Computed properties of Sc2Rh4ZnAl (R-3m)

This crystal was built from Sc2Rh4ZnSn (R-3m) by replacing Sn by Al.

The geometry is from r2SCAN (our DFT code, 500 eV cutoff) under symmetry constraints. Values from the hybrid HSE06 (our DFT code), PBEsol (our DFT code) and the machine-learned potential PET-OMat-S follow a separate relaxation.

Computing times, on virtual CPUs of a shared AMD EPYC server
Method | k-points | One run
r2SCAN (our DFT code) | 10×10×10 | 91 s on 1 CPU
PBEsol (our DFT code) | 10×10×10 | 55 s on 1 CPU
MS-B86bl (VASP) | 10×10×10 | not given
r2SCAN+rVV10 (our DFT code) | 10×10×10 | 73 s on 1 CPU
HSE06 (our DFT code) | 8×8×8 | 53 s on 8 CPUs
HSEsol (our DFT code) | 8×8×8 | 53 s on 8 CPUs
PET-OMat-S | n/a | under 1 s on 1 CPU
One run is the wall time to compute the 8-atom cell from scratch, at fixed geometry with those k-points, plus any analysis of its bands, orbitals and charges, which differs between methods.

HSE06 tends to make a metal's bands too wide and its moments too large, so a GGA is often nearer to measurement. The density of states is a broadened average over interpolated bands, and can be 20% or more from the value at the Fermi level itself.

data_Sc2Rh4ZnAl
_symmetry_space_group_name_H-M 'R-3m'
_symmetry_Int_Tables_number 166
_cell_length_a 4.372
_cell_length_b 4.372
_cell_length_c 21.426
_cell_angle_alpha 90
_cell_angle_beta 90
_cell_angle_gamma 120
loop_
_atom_site_label
_atom_site_fract_x
_atom_site_fract_y
_atom_site_fract_z
Sc1 0 0 0.2517
Zn1 0 0 0
Rh1 0 0 0.1268
Rh2 0 0 0.3771
Al1 0 0 0.5

Property | Method and value
Formation energy (eV/atom) | r2SCAN gives −1.014, HSE06 gives −1.188, PBEsol gives −0.932, PET-OMat-S gives −0.925
Volume per atom (Å³) | r2SCAN gives 14.78, HSE06 gives 14.77, PBEsol gives 14.53, PET-OMat-S gives 15.15
Bulk modulus (GPa) | r2SCAN gives 173, PBEsol gives 177, PET-OMat-S gives 153
Density of states at E_F (states/eV per atom) | r2SCAN gives 0.31, HSE06 gives 0.25, PBEsol gives 0.33
Shear modulus (GPa) | r2SCAN gives 79, PBEsol gives 78, PET-OMat-S gives 70
Debye temperature from elasticity (K) | r2SCAN gives 417, PBEsol gives 414, PET-OMat-S gives 393

It has no band gap in r2SCAN, and the states at the Fermi level are mainly Rh d and Sc d. It has none in HSE06 or HSEsol either.

At 0 K, PBEsol finds no imaginary vibration at the zone centre.